Magnetic moments of Dy4Ni9Ge2Si3 (R-3m)

The starting structure is that of Y4Rh9Si5 (R-3m), with Y replaced by Dy, Rh replaced by Ni, and the Si on one of its sites replaced by Ge.

Method
VASP relaxed the atoms and the lattice in PBE, with PBE PAW potentials (Si, Ni_pv, Ge_d, Dy_3), a 520 eV cutoff, Gaussian smearing of 0.1 eV and 6×6×6 k-points along the computed cell's own vectors. The spins are collinear and spin–orbit coupling is left out, so no moment has an orbital part. An atom's moment is the part within a sphere round it, so the atoms' moments needn't add up to the cell's.

Computing times, on virtual CPUs of a shared Intel Xeon server
Method | k-points | Work | Runs | Total CPU time
PBE (VASP) | 6×6×6 | 1 cell of 18 atoms, relaxed | 4 | 8.3 h
A total includes any relaxation, mostly from another method's geometry, and further runs for band edges, spin states, other properties or references, whose cells and meshes can differ.

The 4f electrons of Dy are frozen in the core, as in Dy³⁺, so no computed moment includes theirs. By Hund's rules the free ion has 10 μB, from spin and orbit together, and a crystal's field can lower that. The PBE formation energy is against the pure elements, each relaxed by the same method, and has no fitted corrections. In a test on known compounds, such values lay typically 0.05 eV per atom from measured enthalpies, and over 0.18 in one case of ten. It doesn't show whether the crystal is stable against other compounds.

Results
Property | Method and value
Net spin moment of the 18-atom cell, without the 4f electrons of Dy | PBE gives 0.00 μB
Formation energy | PBE gives −0.634 eV/atom
Volume | PBE gives 14.79 Å³ per atom

In PBE the state given has no atom with a moment of 0.1 μB or more, and no gap or one of under 0.1 eV. Its spins started with sizes of 1.5 μB on Ni. The crystal was first relaxed from a start with parallel spins, and two other patterns of signs were then tried at that geometry. Both ended with much the same moments as the first. An order that wasn't tried may lie lower. The relaxation kept the symmetry of the atoms and their starting spins. Any distortions of under 0.02 Å were then averaged out.

Structure
The crystal is trigonal (R-3m). Its 18-atom cell in JSON:
{"lattice_angstrom": [[-5.2077, 0.0, 0.0], [2.6038, -4.51, 0.0], [2.6038, 1.5033, 11.3328]], "species": ["Si", "Si", "Si", "Ni", "Ni", "Ni", "Ni", "Ni", "Ni", "Ni", "Ni", "Ni", "Ge", "Ge", "Dy", "Dy", "Dy", "Dy"], "fractional": [[0.4438, 0.7219, 0.1657], [0.0, 0.5, 0.5], [0.5562, 0.2781, 0.8343], [0.7777, 0.3888, 0.6728], [0.716, 0.1048, 0.3272], [0.5, 0.5, 0.0], [0.716, 0.6112, 0.3272], [0.0, 0.5, 0.0], [0.284, 0.8952, 0.6728], [0.5, 0.0, 0.0], [0.2223, 0.6112, 0.3272], [0.284, 0.3888, 0.6728], [0.2233, 0.6117, 0.835], [0.7767, 0.3883, 0.165], [0.1009, 0.0504, 0.1513], [0.2966, 0.1483, 0.4449], [0.7034, 0.8517, 0.5551], [0.8991, 0.9496, 0.8487]]}

Spin moments in μB, without the 4f electrons of Dy, in the same order of atoms:
PBE: 0.00 0.00 0.00 0.00 0.00 0.00 0.00 0.00 0.00 0.00 0.00 0.00 0.00 0.00 0.00 0.00 0.00 0.00